Relaxed structures: SbOBr

One point defect at a time was put into SbOBr: Br vacancy; Sb vacancy. The perfect cell has 24 atoms. Its lattice was held, and the atoms relaxed.

A neutral Br vacancy in SbOBr (P4/nmm), 24-atom cell, spin-polarized, relaxed in PBE+D3(BJ) (VASP):
{"group": "I4mm", "cell": {"a": 7.618, "c": 16.396}, "sites": [["Br", "2a", 0, 0, 0.8326], ["Br", "4b", 0, 0.5, 0.3297], ["Br", "8c", 0.2457, 0.2457, 0.1698], ["O", "8d", 0, 0.2488, 0.501], ["O", "8d", 0, 0.2509, 0.9976], ["Sb", "2a", 0, 0, 0.0739], ["Sb", "2a", 0, 0, 0.5741], ["Sb", "4b", 0, 0.5, 0.0756], ["Sb", "8c", 0.2497, 0.2497, 0.9261]]}

A neutral Sb vacancy in SbOBr (P4/nmm), 24-atom cell, spin-polarized, relaxed in PBE+D3(BJ) (VASP):
23
Lattice="0 7.6181 0 -7.6181 0 0 3.8091 3.8091 8.198" pbc="T T T"
O -3.824 0.215 0.102
O -3.824 3.599 0.102
O -5.94 5.716 0.102
O -1.708 5.716 0.102
Sb -5.697 3.843 1.151
Sb -1.951 3.843 1.151
Sb -5.697 7.59 1.151
Sb -1.951 7.59 1.151
Br -3.824 5.716 2.699
Br -0.015 1.907 2.768
Br -3.824 1.907 2.911
Br -0.015 5.716 2.91
Br -1.936 3.823 5.468
Br 1.906 3.823 5.468
Br -1.936 7.609 5.468
Br 1.906 7.609 5.468
Sb -3.824 5.716 6.921
Sb -0.015 5.716 7.041
Sb -3.824 9.525 7.043
O -3.824 3.876 8.146
O -1.985 5.716 8.145
O 1.955 5.716 8.145
O -3.824 7.556 8.146
